CdCo7O8 (P3m1)

CdCo7O8 was built from CdZn7O8 (P3m1; itself made from ZnO by substitution) by replacing Zn by Co.

How was it computed?
r2SCAN: meta-GGA DFT (VASP), gave the structure
PBEsol: plane-wave DFT (VASP), relaxed for itself

Computing times, on virtual CPUs of a shared Intel Xeon server
Method | k-points | One run
r2SCAN (VASP) | 10×10×2 | 12 min on 16 CPUs
PBEsol (VASP) | 10×10×2 | 3.4 min on 16 CPUs
One run is the wall time to compute the 16-atom cell from scratch, at fixed geometry with those k-points, plus any analysis of its bands, orbitals and charges, which differs between methods.

r2SCAN often misses the gap of magnetic compounds like this one. Bulk CdCo7O8 was computed with parallel spins. At its relaxed geometry under PBEsol, the lower of two antiparallel starts ends about 60 meV per magnetic atom lower, so the moment, gap and stability given are not the ground state's.

Where are the atoms?
The crystal is trigonal, P3m1 (No. 156), with a = 3.271 Å, c = 21.131 Å. Its sites are O 1b (1/3, 2/3, 0.2181), 1a (0, 0, 0.0971), 1b (1/3, 2/3, 0.4596), 1a (0, 0, 0.3389), 1b (1/3, 2/3, 0.7337), 1a (0, 0, 0.5787), 1b (1/3, 2/3, 0.9761), 1a (0, 0, 0.8554); Co 1b (1/3, 2/3, 0.1250), 1a (0, 0, 0.0040), 1b (1/3, 2/3, 0.3669), 1a (0, 0, 0.2458), 1a (0, 0, 0.4875), 1b (1/3, 2/3, 0.8830), 1a (0, 0, 0.7625); Cd 1b (1/3, 2/3, 0.6282).

What does the calculation predict?
Method | Formation energy (eV/atom) | Spin moment per atom (μB) | Volume per atom (Å³)
r2SCAN | −1.117 | 1.31 | 12.24
PBEsol | −0.665 | 1.20 | 11.42

It has no band gap in r2SCAN, and the states at the Fermi level are mainly Co d. Local-orbital LDA in the program CP2K has no result, as it didn't converge within the allowed steps.

What is known of its stability?
At 0 K, the machine-learned potential MACE-MPA-0 finds no imaginary vibration in a supercell of 64 atoms.